Rh2Cu3Ni3 (Pmmn)

This crystal was modelled from RhNi3 (I4/mmm) by making a 2 + 2 superlattice of Ni and Cu (100) planes.

PBEsol: plane-wave DFT (VASP), gave the structure
PET-OMat-S: machine-learned potential, relaxed for itself
r2SCAN: meta-GGA DFT (VASP), at the PBEsol geometry

Computing times, on virtual CPUs of a shared Intel Xeon server
Method | k-points | One run
PBEsol (VASP) | 8×4×4 | 3.7 min on 12 CPUs
r2SCAN (VASP) | 8×4×4 | 7.2 min on 16 CPUs
PET-OMat-S | n/a | under 1 s on 1 CPU
One run is the wall time to compute the 16-atom cell from scratch, at fixed geometry with those k-points, plus any analysis of its bands, orbitals and charges, which differs between methods.

In a related crystal, the spin moment per atom still moved on a denser k-mesh. The density of states is a broadened average over interpolated bands, and can be 20% or more from the value at the Fermi level itself. The spins were started parallel, and another order may lie lower.

Property | Method and value
Formation energy (eV/atom) | PBEsol gives 0.067, PET-OMat-S gives 0.053
Spin moment per atom (μB) | PBEsol gives 0.30, r2SCAN gives 0.45
Volume per atom (Å³) | PBEsol gives 11.65, PET-OMat-S gives 12.13
Bulk modulus (GPa) | PET-OMat-S gives 180
Density of states within 0.4 eV of E_F (states/eV per atom) | PBEsol gives 1.35, r2SCAN gives 0.98

It has no band gap in PBEsol, and the states at the Fermi level are mainly Ni d and Rh d.

At 0 K, PET-OMat-S finds no imaginary vibration in a supercell of 32 atoms. In PBEsol it is unstable against its elements.

Orthorhombic, Pmmn (No. 59, origin choice 1), with a = 3.594 Å, b = 7.178 Å, c = 7.224 Å
Cu 2a (0, 0, 0.624), 4e (0, 0.252, 0.372)
Ni 2a (0, 0, 0.123), 4e (0, 0.248, 0.879)
Rh 2b (1/2, 0, 0.366), 2b (0, 1/2, 0.117)